Trigonal LiAgCl2 from first principles

LiAgCl2 was built from NaAgCl2 (Cm; itself made from AgI by substitution) by replacing Na by Li.

How was it computed?
PBEsol: plane-wave DFT (VASP), gave the structure
PET-OMat-S+D3(BJ): machine-learned potential, relaxed for itself
r2SCAN+D3(BJ): meta-GGA DFT (GPAW), at the PBEsol geometry

Computing times, on virtual CPUs of a shared server
Method | k-points | One run
PBEsol (VASP) | 8×8×4 | not given
r2SCAN+D3(BJ) (GPAW) | 8×8×4 | 4.3 min on 2 CPUs
PET-OMat-S+D3(BJ) | n/a | under 1 s on 1 CPU
One run is the wall time to compute the 4-atom cell from scratch, at fixed geometry with those k-points, plus any analysis of its bands, orbitals and charges, which differs between methods.

Where are the atoms?
The crystal is trigonal (R3m). Its primitive cell in fractional coordinates:
a, b, c = 3.989, 3.989, 6.982 Å; α, β, γ = 106.6°, 106.6°, 60°
Li 0.8727 0.8727 0.618
Cl 0.9915 0.9915 0.9745
Cl 0.506 0.506 0.518
Ag 0.3798 0.3798 0.1394

Li has 4 Cl at 2.35 to 2.40 Å; Ag has 4 Cl at 2.50 to 2.55 Å.

What is known of its stability?
At 0 K, PBEsol finds no imaginary vibration at the zone centre, though PET-OMat-S+D3(BJ) finds a vibration that is very soft or unstable.

What does the calculation predict?
Property | Method and value
Band gap (eV) | PBEsol gives 2.22, r2SCAN+D3(BJ) gives 2.78
Formation energy (eV/atom) | PBEsol gives −1.125, PET-OMat-S+D3(BJ) gives −1.302
Volume per atom (Å³) | PBEsol gives 22.71, PET-OMat-S+D3(BJ) gives 22.63
Mean static permittivity | PBEsol gives 5.5
Bulk modulus (GPa) | PBEsol gives 28, PET-OMat-S+D3(BJ) gives 28
Harmonic-mean electron mass (m_e) | PBEsol gives 0.389
Harmonic-mean hole mass (m_e) | PBEsol gives 1.91

In PBEsol the gap is direct; the valence edge is mainly Ag d and Cl p; the conduction edge is mainly Ag s and Cl s.